Relaxed structures: ZrSiO4

In ZrSiO4, every Si atom was replaced by Ge or Hf. Each began in the structure of ZrSiO4, and the atoms and the lattice relaxed within its symmetry.

ZrGeO4 (Cmmm), held on the lattice of ZrSiO4, relaxed in PBE (VASP):
{"group": "Cmmm", "cell": {"a": 6.414, "b": 6.613, "c": 2.984}, "sites": [["Ge", "2b", 0, 0.5, 0], ["O", "4g", 0.2131, 0, 0], ["O", "4j", 0, 0.315, 0.5], ["Zr", "2d", 0, 0, 0.5]]}
